Relaxed structures: Cs3H2F

The H and F atoms of Cs3H2F were arranged in different patterns on the sites that they share. All patterns used one cell of 12 atoms with 6 of these sites, and the atoms and the lattice relaxed.

Cs3H2F (Fmmm), relaxed in HSE06 (VASP):
{"group": "Fmmm", "cell": {"a": 6.265, "b": 6.267, "c": 18.778}, "sites": [["Cs", "4a", 0, 0, 0], ["Cs", "8i", 0, 0, 0.3373], ["F", "4b", 0, 0, 0.5], ["H", "8i", 0, 0, 0.1657]]}

Cs3H2F (started in Fmmm), relaxed in PBEsol (VASP):
{"group": "I4/mmm", "cell": {"a": 4.332, "c": 18.376}, "sites": [["Cs", "2a", 0, 0, 0], ["Cs", "4e", 0, 0, 0.3371], ["F", "2b", 0, 0, 0.5], ["H", "4e", 0, 0, 0.1663]]}

Cs3H2F (started in Fmmm), relaxed in SOGGA11 (VASP):
{"group": "I4/mmm", "cell": {"a": 4.98, "c": 21.277}, "sites": [["Cs", "2a", 0, 0, 0], ["Cs", "4e", 0, 0, 0.3386], ["F", "2b", 0, 0, 0.5], ["H", "4e", 0, 0, 0.1621]]}

Cs3H2F (started in Fmmm), relaxed in WC (SIESTA):
{"group": "I4/mmm", "cell": {"a": 4.323, "c": 18.343}, "sites": [["Cs", "2a", 0, 0, 0], ["Cs", "4e", 0, 0, 0.3374], ["F", "2b", 0, 0, 0.5], ["H", "4e", 0, 0, 0.1659]]}

Cs3H2F (Cmmm), relaxed in PBEsol (VASP):
{"group": "Cmmm", "cell": {"a": 6.124, "b": 18.362, "c": 6.121}, "sites": [["Cs", "2a", 0, 0, 0], ["Cs", "2c", 0, 0.5, 0.5], ["Cs", "4i", 0, 0.3287, 0], ["Cs", "4j", 0, 0.1652, 0.5], ["F", "4i", 0, 0.1662, 0], ["H", "2b", 0, 0.5, 0], ["H", "2d", 0, 0, 0.5], ["H", "4j", 0, 0.3323, 0.5]]}

Cs3H2F (Cmmm), relaxed in r2SCAN (VASP):
{"group": "Cmmm", "cell": {"a": 6.217, "b": 18.648, "c": 6.214}, "sites": [["Cs", "2a", 0, 0, 0], ["Cs", "2c", 0, 0.5, 0.5], ["Cs", "4i", 0, 0.3276, 0], ["Cs", "4j", 0, 0.1649, 0.5], ["F", "4i", 0, 0.166, 0], ["H", "2b", 0, 0.5, 0], ["H", "2d", 0, 0, 0.5], ["H", "4j", 0, 0.3321, 0.5]]}

Cs3H2F (Cmmm), relaxed in SOGGA11 (VASP):
{"group": "Cmmm", "cell": {"a": 7.038, "b": 21.226, "c": 7.025}, "sites": [["Cs", "2a", 0, 0, 0], ["Cs", "2c", 0, 0.5, 0.5], ["Cs", "4i", 0, 0.3295, 0], ["Cs", "4j", 0, 0.166, 0.5], ["F", "4i", 0, 0.1674, 0], ["H", "2b", 0, 0.5, 0], ["H", "2d", 0, 0, 0.5], ["H", "4j", 0, 0.3316, 0.5]]}

Cs3H2F (Cmmm), relaxed in WC (SIESTA):
{"group": "Cmmm", "cell": {"a": 6.112, "b": 18.332, "c": 6.107}, "sites": [["Cs", "2a", 0, 0, 0], ["Cs", "2c", 0, 0.5, 0.5], ["Cs", "4i", 0, 0.3282, 0], ["Cs", "4j", 0, 0.1652, 0.5], ["F", "4i", 0, 0.1667, 0], ["H", "2b", 0, 0.5, 0], ["H", "2d", 0, 0, 0.5], ["H", "4j", 0, 0.3322, 0.5]]}

Cs3H2F (Cmcm), relaxed in PBEsol (VASP):
{"group": "Cmcm", "cell": {"a": 6.129, "b": 18.405, "c": 6.133}, "sites": [["Cs", "4c", 0, 0.0789, 0.75], ["Cs", "4c", 0, 0.2425, 0.25], ["Cs", "4c", 0, 0.4157, 0.75], ["F", "4c", 0, 0.0815, 0.25], ["H", "4c", 0, 0.2485, 0.75], ["H", "4c", 0, 0.4155, 0.25]]}

Cs3H2F (Cmcm), relaxed in r2SCAN (VASP):
{"group": "Cmcm", "cell": {"a": 6.221, "b": 18.711, "c": 6.224}, "sites": [["Cs", "4c", 0, 0.078, 0.75], ["Cs", "4c", 0, 0.2409, 0.25], ["Cs", "4c", 0, 0.4154, 0.75], ["F", "4c", 0, 0.0811, 0.25], ["H", "4c", 0, 0.2481, 0.75], ["H", "4c", 0, 0.4153, 0.25]]}

Cs3H2F (Cmcm), relaxed in SOGGA11 (VASP):
{"group": "Cmcm", "cell": {"a": 7.029, "b": 21.37, "c": 7.021}, "sites": [["Cs", "4c", 0, 0.0789, 0.75], ["Cs", "4c", 0, 0.2435, 0.25], ["Cs", "4c", 0, 0.4171, 0.75], ["F", "4c", 0, 0.0822, 0.25], ["H", "4c", 0, 0.2503, 0.75], ["H", "4c", 0, 0.4201, 0.25]]}

Cs3H2F (Cmcm), relaxed in WC (SIESTA):
{"group": "Cmcm", "cell": {"a": 6.117, "b": 18.371, "c": 6.119}, "sites": [["Cs", "4c", 0, 0.0846, 0.75], ["Cs", "4c", 0, 0.258, 0.25], ["Cs", "4c", 0, 0.4216, 0.75], ["F", "4c", 0, 0.4186, 0.25], ["H", "4c", 0, 0.0843, 0.25], ["H", "4c", 0, 0.2516, 0.75]]}
